Relaxed structures: CuIn

The outermost plane of In on both faces of a (10-10) film of CuIn was replaced by Al, Sn or Au. The film has 14 atoms in its cell. They relaxed, at the in-plane lattice that an earlier step gave it.

A (10-10) film of CuIn, about 11 Å thick, relaxed in PBEsol (Quantum ESPRESSO):
14
Lattice="5.2865 0 0 0 4.4762 0 0 0 22.1587" pbc="T T F"
In 2.643 0 6.371
Cu 0 0 6.64
In 0 2.238 7.867
Cu 1.327 0 8.815
Cu 3.959 0 8.815
In 2.643 2.238 9.498
In 0 0 11.079
Cu 2.643 0 11.079
In 2.643 2.238 12.661
Cu 1.327 0 13.344
Cu 3.959 0 13.344
In 0 2.238 14.292
Cu 0 0 15.518
In 2.643 0 15.787

A (10-10) film of CuIn, about 11 Å thick, with Al for the outermost In, relaxed in PBEsol (Quantum ESPRESSO):
14
Lattice="5.2865 0 0 0 4.4762 0 0 0 22.4409" pbc="T T F"
Cu 0 0 6.796
Al 2.643 0 6.821
In 0 2.238 7.978
Cu 1.325 0 8.952
Cu 3.962 0 8.952
In 2.643 2.238 9.652
In 0 0 11.22
Cu 2.643 0 11.22
In 2.643 2.238 12.789
Cu 1.325 0 13.489
Cu 3.962 0 13.489
In 0 2.238 14.463
Cu 0 0 15.645
Al 2.643 0 15.62

A (10-10) film of CuIn, about 11 Å thick, with Sn for the outermost In, relaxed in PBEsol (Quantum ESPRESSO):
14
Lattice="5.2865 0 0 0 4.4762 0 0 0 22.4409" pbc="T T F"
Sn 2.643 0 6.551
Cu 0 0 6.766
In 0 2.238 7.983
Cu 1.336 0 8.938
Cu 3.951 0 8.938
In 2.643 2.238 9.664
In 0 0 11.22
Cu 2.643 0 11.22
In 2.643 2.238 12.777
Cu 1.336 0 13.503
Cu 3.951 0 13.503
In 0 2.238 14.458
Cu 0 0 15.675
Sn 2.643 0 15.89

A (10-10) film of CuIn, about 11 Å thick, with Au for the outermost In, relaxed in PBEsol (Quantum ESPRESSO):
14
Lattice="5.2865 0 0 0 4.4762 0 0 0 22.4409" pbc="T T F"
Cu 0 0 6.808
Au 2.643 0 6.812
In 0 2.238 8.042
Cu 1.312 0 8.977
Cu 3.975 0 8.977
In 2.643 2.238 9.671
In 0 0 11.22
Cu 2.643 0 11.22
In 2.643 2.238 12.77
Cu 1.312 0 13.464
Cu 3.975 0 13.464
In 0 2.238 14.399
Cu 0 0 15.633
Au 2.643 0 15.628
